Relaxed structures: TiGe2

In TiGe2, every Ti atom was replaced by Mo, Ta or W. Each began in the structure of TiGe2, and the atoms and the lattice relaxed within its symmetry.

TiGe2 (Fddd), relaxed in vdW-DF2 (VASP):
{"group": "Fddd", "origin": 2, "cell": {"a": 5.336, "b": 8.951, "c": 9.057}, "sites": [["Ge", "16g", 0.125, 0.125, 0.4493], ["Ti", "8a", 0.125, 0.125, 0.125]]}

MoGe2 (Fddd), relaxed in r2SCAN (our DFT code):
{"group": "Fddd", "origin": 2, "cell": {"a": 4.785, "b": 8.685, "c": 8.839}, "sites": [["Ge", "16g", 0.125, 0.125, 0.464], ["Mo", "8a", 0.125, 0.125, 0.125]]}

MoGe2 (Fddd), relaxed in PBEsol (our DFT code) (doubtful: it relaxed to a cell whose proportions differ from the given one's by over 8%):
{"group": "Fddd", "origin": 2, "cell": {"a": 4.777, "b": 8.389, "c": 8.917}, "sites": [["Ge", "16f", 0.125, 0.29, 0.125], ["Mo", "8b", 0.125, 0.125, 0.625]]}

MoGe2 (Fddd), relaxed in vdW-DF2 (VASP) (doubtful: it relaxed to a cell whose proportions differ from the given one's by over 8%):
{"group": "Fddd", "origin": 2, "cell": {"a": 4.889, "b": 8.791, "c": 9.905}, "sites": [["Ge", "16g", 0.125, 0.125, 0.4708], ["Mo", "8a", 0.125, 0.125, 0.125]]}

MoGe2 (Fddd), relaxed in MS2 (GPAW) (doubtful: it relaxed to a cell whose proportions differ from the given one's by over 8%):
{"group": "Fddd", "origin": 2, "cell": {"a": 4.768, "b": 8.321, "c": 8.978}, "sites": [["Ge", "16f", 0.125, 0.2903, 0.125], ["Mo", "8b", 0.125, 0.125, 0.625]]}

MoGe2 (Fddd), relaxed in HSE06 (our DFT code):
{"group": "Fddd", "origin": 2, "cell": {"a": 4.757, "b": 8.625, "c": 8.852}, "sites": [["Ge", "16g", 0.125, 0.125, 0.464], ["Mo", "8a", 0.125, 0.125, 0.125]]}

TaGe2 (Fddd), relaxed in r2SCAN (our DFT code):
{"group": "Fddd", "origin": 2, "cell": {"a": 4.972, "b": 8.797, "c": 8.894}, "sites": [["Ge", "16g", 0.125, 0.125, 0.4702], ["Ta", "8a", 0.125, 0.125, 0.125]]}

TaGe2 (Fddd), relaxed in LDA (GPAW):
{"group": "Fddd", "origin": 2, "cell": {"a": 4.933, "b": 8.624, "c": 8.784}, "sites": [["Ge", "16f", 0.125, 0.2839, 0.125], ["Ta", "8b", 0.125, 0.125, 0.625]]}

TaGe2 (Fddd), relaxed in vdW-DF2 (VASP):
{"group": "Fddd", "origin": 2, "cell": {"a": 5.211, "b": 9.059, "c": 9.226}, "sites": [["Ge", "16g", 0.125, 0.125, 0.4648], ["Ta", "8a", 0.125, 0.125, 0.125]]}

TaGe2 (Fddd), relaxed in MS2 (GPAW):
{"group": "Fddd", "origin": 2, "cell": {"a": 4.954, "b": 8.616, "c": 8.884}, "sites": [["Ge", "16f", 0.125, 0.2843, 0.125], ["Ta", "8b", 0.125, 0.125, 0.625]]}

TaGe2 (Fddd), relaxed in HSE06 (our DFT code):
{"group": "Fddd", "origin": 2, "cell": {"a": 4.969, "b": 8.775, "c": 8.885}, "sites": [["Ge", "16g", 0.125, 0.125, 0.4694], ["Ta", "8a", 0.125, 0.125, 0.125]]}

WGe2 (Fddd), unstable to distortion according to a learned potential, relaxed in r2SCAN (our DFT code):
{"group": "Fddd", "origin": 2, "cell": {"a": 4.777, "b": 8.347, "c": 9.1}, "sites": [["Ge", "16f", 0.125, 0.2889, 0.125], ["W", "8b", 0.125, 0.125, 0.625]]}

WGe2 (Fddd), unstable to distortion according to a learned potential, relaxed in MS2 (GPAW):
{"group": "Fddd", "origin": 2, "cell": {"a": 4.751, "b": 8.201, "c": 9.154}, "sites": [["Ge", "16f", 0.125, 0.2902, 0.125], ["W", "8b", 0.125, 0.125, 0.625]]}

WGe2 (Fddd), unstable to distortion according to a learned potential, relaxed in HSE06 (our DFT code):
{"group": "Fddd", "origin": 2, "cell": {"a": 4.762, "b": 8.362, "c": 9.039}, "sites": [["Ge", "16f", 0.125, 0.2887, 0.125], ["W", "8b", 0.125, 0.125, 0.625]]}

MoGe2 (Fddd), held on the lattice of TiGe2, relaxed in r2SCAN (our DFT code):
{"group": "Fddd", "origin": 2, "cell": {"a": 5.045, "b": 8.625, "c": 8.732}, "sites": [["Ge", "16f", 0.125, 0.2929, 0.125], ["Mo", "8b", 0.125, 0.125, 0.625]]}

MoGe2 (Fddd), held on the lattice of TiGe2, relaxed in PBEsol (our DFT code):
{"group": "Fddd", "origin": 2, "cell": {"a": 5.001, "b": 8.526, "c": 8.72}, "sites": [["Ge", "16f", 0.125, 0.293, 0.125], ["Mo", "8b", 0.125, 0.125, 0.625]]}

MoGe2 (Fddd), held on the lattice of TiGe2, relaxed in vdW-DF2 (VASP):
{"group": "Fddd", "origin": 2, "cell": {"a": 5.338, "b": 8.951, "c": 9.059}, "sites": [["Ge", "16g", 0.125, 0.125, 0.45], ["Mo", "8a", 0.125, 0.125, 0.125]]}

MoGe2 (Fddd), held on the lattice of TiGe2, relaxed in MS2 (GPAW):
{"group": "Fddd", "origin": 2, "cell": {"a": 5.0, "b": 8.524, "c": 8.751}, "sites": [["Ge", "16f", 0.125, 0.2926, 0.125], ["Mo", "8b", 0.125, 0.125, 0.625]]}

MoGe2 (Fddd), held on the lattice of TiGe2, relaxed in HSE06 (our DFT code):
{"group": "Fddd", "origin": 2, "cell": {"a": 5.042, "b": 8.598, "c": 8.678}, "sites": [["Ge", "16f", 0.125, 0.2943, 0.125], ["Mo", "8b", 0.125, 0.125, 0.625]]}
